Relaxed structures: TaMoS4

One point defect at a time was put into TaMoS4: Ta vacancy; Mo-on-Ta antisite. The perfect cell has 24 atoms. Its lattice was held, and the atoms relaxed.

A neutral Mo-on-Ta antisite in TaMoS4 (P-6m2), 24-atom cell, relaxed in PBE+D3(BJ) (GPAW):
{"group": "P-6m2", "cell": {"a": 6.46, "c": 11.989}, "sites": [["Mo", "1b", 0, 0, 0.5], ["Mo", "1c", "1/3", "2/3", 0], ["Mo", "3j", 0.3333, 0.1667, 0], ["S", "2g", 0, 0, 0.1283], ["S", "2h", "1/3", "2/3", 0.3661], ["S", "6n", 0, 0.5, 0.1282], ["S", "6n", 0.3302, 0.1651, 0.3693], ["Ta", "3k", 0.0034, 0.5017, 0.5]]}
